Orthorhombic VWB4 from first principles

VWB4 was built from VB2 (P6/mmm) by making a 2 + 2 superlattice of V and W (10-10) planes.

Method
r2SCAN: meta-GGA DFT (our DFT code), gave the structure
HSE06: hybrid DFT (our DFT code), relaxed for itself
PBEsol: plane-wave DFT (our DFT code), relaxed for itself
PET-MAD-S 1.6: machine-learned potential, relaxed for itself

Computing times, on virtual CPUs of a shared AMD EPYC server
Method | k-points | One run
r2SCAN (our DFT code) | 11×11×3 | 60 s on 1 CPU
r2SCAN (VASP) | 11×11×3 | not given
PBEsol (our DFT code) | 11×11×3 | 39 s on 1 CPU
TASK (VASP) | 11×11×3 | not given
HSE06 (our DFT code) | 10×10×3 | 74 s on 4 CPUs
PET-MAD-S 1.6 | n/a | under 1 s on 1 CPU
PBEsol+DMFT (w2dynamics) | 12×12×4 | not given
One run is the wall time to compute the 12-atom cell from scratch, at fixed geometry with those k-points, plus any analysis of its bands, orbitals and charges, which differs between methods. DMFT's k-points and times are for primitive cells, which can have fewer atoms, and one run covers its bands and all the iterations of its loop.

HSE06 tends to make a metal's bands too wide and its moments too large, so a GGA is often nearer to measurement. The density of states is a broadened average over interpolated bands, and can be 20% or more from the value at the Fermi level itself.

Properties
Formation energy (eV/atom): r2SCAN gives −0.405, HSE06 gives −0.414, PBEsol gives −0.458, PET-MAD-S 1.6 gives −0.432
Volume per atom (Å³): r2SCAN gives 8.28, HSE06 gives 8.18, PBEsol gives 8.21, PET-MAD-S 1.6 gives 8.25
Bulk modulus (GPa): PBEsol gives 320, PET-MAD-S 1.6 gives 252
Density of states within 0.4 eV of E_F (states/eV per atom): r2SCAN gives 0.43, HSE06 gives 0.32, PBEsol gives 0.45
Shear modulus (GPa): PBEsol gives 191, PET-MAD-S 1.6 gives 167
Debye temperature from elasticity (K): PBEsol gives 740, PET-MAD-S 1.6 gives 691

It has no band gap in r2SCAN, and the states at the Fermi level are mainly V d and W d. It has none in HSE06 either. Dynamical mean-field theory (PBEsol+DMFT in w2dynamics; U = 4.9 eV and J = 0.64 eV on V d) describes the paramagnet at 600 K. Such results depend on U and J. The paramagnet is a Fermi liquid. It has a mass enhancement of 1.2 and no large unscreened d moment.

Stability
At 0 K, PBEsol finds no imaginary vibration at the zone centre.

Structure
The crystal is orthorhombic (Pmma). Its primitive cell in extended XYZ format, in Å:
12
Lattice="3.0271 0 0 0 3.1303 0 0 0 10.4892" pbc="T T T"
B 1.514 1.565 0.858
B 1.514 1.565 6.139
B 0 1.565 3.561
B 0 1.565 8.682
B 0 1.565 1.764
B 0 1.565 6.973
B 1.514 1.565 4.43
B 1.514 1.565 9.551
W 0 0 10.443
W 1.514 0 2.668
V 0 0 5.248
V 1.514 0 7.863